Relaxed structures: FeCoW2O8

Biaxial strain was applied to FeCoW2O8 in the (001) plane. Positive strain is tensile. Indices refer to the conventional cell of the ordered crystal (P2). The atoms and the rest of the lattice relaxed, so that the only stress is the imposed one.

FeCoW2O8 (P2), +1% biaxial strain in the (001) plane, spin-polarized, relaxed in PBE (VASP):
{"group": "P2", "cell": {"a": 4.747, "b": 5.794, "c": 4.933, "beta": 90.27}, "sites": [["Co", "1b", 0, 0.3579, 0.5], ["Fe", "1a", 0, 0.6513, 0], ["O", "2e", 0.2423, 0.3712, 0.1519], ["O", "2e", 0.2461, 0.6278, 0.6511], ["O", "2e", 0.2799, 0.8863, 0.1758], ["O", "2e", 0.2854, 0.1088, 0.6786], ["W", "1c", 0.5, 0.1756, 0], ["W", "1d", 0.5, 0.8272, 0.5]]}

FeCoW2O8 (P2), +2% biaxial strain in the (001) plane, spin-polarized, relaxed in PBE (VASP):
{"group": "P2", "cell": {"a": 4.794, "b": 5.852, "c": 4.898, "beta": 90.25}, "sites": [["Co", "1b", 0, 0.3604, 0.5], ["Fe", "1a", 0, 0.651, 0], ["O", "2e", 0.2433, 0.37, 0.1522], ["O", "2e", 0.2471, 0.629, 0.6515], ["O", "2e", 0.2811, 0.8866, 0.1756], ["O", "2e", 0.2877, 0.1073, 0.6787], ["W", "1c", 0.5, 0.1766, 0], ["W", "1d", 0.5, 0.8263, 0.5]]}

FeCoW2O8 (P2), +3% biaxial strain in the (001) plane, spin-polarized, relaxed in PBE (VASP):
{"group": "P2", "cell": {"a": 4.841, "b": 5.909, "c": 4.865, "beta": 90.18}, "sites": [["Co", "1b", 0, 0.3636, 0.5], ["Fe", "1a", 0, 0.6509, 0], ["O", "2e", 0.2442, 0.3687, 0.1527], ["O", "2e", 0.248, 0.6302, 0.6519], ["O", "2e", 0.2824, 0.8867, 0.1756], ["O", "2e", 0.2902, 0.1057, 0.679], ["W", "1c", 0.5, 0.1774, 0], ["W", "1d", 0.5, 0.8255, 0.5]]}

FeCoW2O8 (P2), +3% biaxial strain in the (001) plane, other dimensions held, spin-polarized, relaxed in PBE (VASP):
{"group": "P2", "cell": {"a": 4.842, "b": 5.909, "c": 4.97, "beta": 90.23}, "sites": [["Co", "1b", 0, 0.3651, 0.5], ["Fe", "1a", 0, 0.6509, 0], ["O", "2e", 0.2442, 0.3674, 0.1497], ["O", "2e", 0.2476, 0.632, 0.6493], ["O", "2e", 0.2838, 0.8847, 0.1778], ["O", "2e", 0.2928, 0.1065, 0.6815], ["W", "1c", 0.5, 0.1758, 0], ["W", "1d", 0.5, 0.8271, 0.5]]}
